Orthorhombic Mg2Zn6SeS3Te4 from first principles

Mg2Zn6SeS3Te4 was derived from CdZn3Se2Te2 (Pmm2; itself made from ZnTe by substitution) by replacing Cd by Mg, then replacing 75% of the Se by S in an ordered pattern.

How was it computed?
VASP relaxed the cell in HSE06, with PBE PAW potentials (Mg, S, Zn, Se, Te_GW), a 450 eV cutoff, Gaussian smearing of 0.02 eV, 25% exact exchange screened at 0.2 1/Å, and energies, forces and stresses corrected to twice the k-points along each axis by r2SCAN's change. A copy was also relaxed with r2SCAN (VASP).

Computing times, on virtual CPUs of a shared Intel Xeon server
Method | k-points | One run
HSE06 (VASP) | 2×2×2 | 5.6 min on 12 CPUs
r2SCAN (VASP) | 4×4×4 | 3.1 min on 16 CPUs
One run is the wall time to compute the 16-atom cell from scratch, at fixed geometry with those k-points, plus any analysis of its bands, orbitals and charges, which differs between methods. Semilocal runs correct the energies, forces and stresses of HSE06 (VASP) for a coarse k-mesh, and a single run's time leaves them out.

Spin-orbit coupling is left out of the properties listed below, though the crystal holds Te. The formation energy's elemental references include the S8 molecule. The HSE06 k-mesh is coarse, which can put its gap about 0.1 eV off.

Where are the atoms?
The crystal is orthorhombic (Fmm2). Its primitive cell in extended XYZ format, in Å:
16
Lattice="-4.1828 4.1564 0 4.1828 4.1564 0 0 -4.1564 -11.7169" pbc="T T T"
Zn -0.02 4.156 -3.279
Zn 0.02 0 -3.279
Zn -2.091 2.032 -5.728
Zn 2.091 2.124 -5.728
Zn 2.091 2.101 -0.091
Zn -2.091 2.056 -0.091
S 0 6.235 -4.525
S 0 2.078 -4.525
S -2.091 0 -7.013
Se 2.091 0 -7.051
Mg 0.078 4.156 -8.433
Mg -0.078 0 -8.433
Te 0 -2.078 -10.226
Te 0 2.078 -10.226
Te 2.091 4.156 -1.718
Te -2.091 4.156 -1.675

What is known of its stability?
At 0 K, the machine-learned potential SevenNet-l3i5 finds no imaginary vibration in a supercell of 64 atoms. Its HSE06 energy of mixing from MgZn3Se2Te2 and MgZn3S2Te2 in the Pmm2 structure is +5 meV/atom.

What does the calculation predict?
Method | Band gap (eV) | Formation energy (eV/atom) | Volume per atom (Å³)
HSE06 | 2.14 | −0.842 | 25.46
r2SCAN | 1.75 | −0.844 | 25.16

In HSE06 the gap is direct in this ordered cell; the valence edge is mainly Te p; the conduction edge is mainly Zn s and Te s. optPBE-vdW typically makes a semiconductor's gap 1.0 eV too narrow. OptPBE-vdW in the program VASP disagrees on the band gap, giving 1.10 eV.